Computed properties of Sr2Mg2Au2SiGe3 (C2)

This crystal was derived from SrMgAuSi2 (I-4m2) by replacing 75% of the Si by Ge in an ordered pattern.

We optimised the atoms and lattice with plane-wave r2SCAN, keeping the symmetry. For comparison we relaxed it with the hybrid HSE12+SOC, PBEsol and the machine-learned potential PET-OMat-S.

Computing times, on virtual CPUs of a shared AMD EPYC server
Method | k-points | One run
r2SCAN | 6×6×6 | 2.4 min on 1 CPU
PBEsol | 6×6×6 | 90 s on 1 CPU
r2SCAN+SOC | 6×6×6 | 2.7 min on 2 CPUs
HSE12+SOC | 6×6×6 | 6.5 min on 16 CPUs
PET-OMat-S | n/a | under 1 s on 1 CPU
One run is the wall time to compute the 10-atom cell from scratch, at fixed geometry with those k-points, plus any analysis of its bands, orbitals and charges, which differs between methods.

HSE12+SOC tends to make a metal's bands too wide and its moments too large, so a GGA is often nearer to measurement. HSE12 is a refit of the screened hybrid HSE06, with more exact exchange. The density of states is a broadened average over interpolated bands, and can be 20% or more from the value at the Fermi level itself.

Property | r2SCAN | HSE12+SOC | PBEsol | PET-OMat-S
Formation energy (eV/atom) | −0.575 | n/a | −0.562 | −0.527
Volume per atom (Å³) | 21.39 | 21.27 | 20.92 | 21.86
Bulk modulus (GPa) | n/a | n/a | 68 | 60
Density of states within 0.4 eV of E_F (states/eV per atom) | 0.23 | 0.19 | 0.24 | n/a
Shear modulus (GPa) | n/a | n/a | 41 | 36
Debye temperature from elasticity (K) | n/a | n/a | 292 | 279

It has no band gap in r2SCAN. It has none in HSE12+SOC either.

At 0 K, r2SCAN finds no imaginary vibration at the zone centre.

Monoclinic, C2 (No. 5), with a = 6.191 Å, b = 11.158 Å, c = 6.195 Å, β = 90.4°
Mg 4c (0.248, 0.2510, 0.247)
Ge 2a (0, 0.3943, 0), 2b (0, 0.8891, 1/2), 2b (0, 0.1128, 1/2)
Si 2a (0, 0.6118, 0)
Sr 2a (0, 0.9998, 0), 2b (0, 1/2, 1/2)
Au 4c (0.238, 0.7451, 0.238)